Crystal record: Cu2ZnGeS4 (P-42m)

This crystal was built from Cu2ZnSnS4 (P-42m) by replacing Sn by Ge.

Structure relaxed by r2SCAN in the program VASP. Also run on that structure: the hybrid HSE06 (VASP). Relaxed separately: PBEsol (VASP) and the machine-learned potential PET-OMAD-S.

Computing times, on virtual CPUs of a shared Intel Xeon server
Method | k-points | One run
r2SCAN (VASP) | 7×7×7 | not given
r2SCAN (GPAW) | 7×7×7 | 2.2 min on 6 CPUs
PBEsol (VASP) | 7×7×7 | not given
HSE06 (VASP) | 4×4×4 | not given
PET-OMAD-S | n/a | under 1 s on 1 CPU
One run is the wall time to compute the 8-atom cell from scratch, at fixed geometry with those k-points, plus any analysis of its bands, orbitals and charges, which differs between methods.

The formation energy's elemental references include the S8 molecule. The density of states is a broadened average over interpolated bands, and can be 20% or more from the value at the Fermi level itself.

The crystal is tetragonal (P-42m). Its primitive cell in POSCAR format:
Cu2ZnGeS4
1.0
5.2718 0 0
0 5.2718 0
0 0 5.3258
S Cu Zn Ge
4 2 1 1
Direct
0.2445 0.2445 0.2472
0.2445 0.7555 0.7528
0.7555 0.7555 0.2472
0.7555 0.2445 0.7528
0.5 0 0
0 0.5 0
0.5 0.5 0.5
0 0 0.5

Band gap (eV): r2SCAN gives 0.22, HSE06 gives 1.04, PBEsol gives 0.00
Formation energy (eV/atom): r2SCAN gives −0.563, PBEsol gives −0.478, PET-OMAD-S gives −0.485
Volume per atom (Å³): r2SCAN gives 18.50, PBEsol gives 18.20, PET-OMAD-S gives 18.17
Bulk modulus (GPa): PET-OMAD-S gives 82
Density of states at E_F (states/eV per atom): PBEsol gives 0.06

A sample of this composition has been made, with a cell that fits I-4 (Bodnar et al., 2022).

At 0 K, PET-OMAD-S finds no imaginary vibration in a supercell of 64 atoms.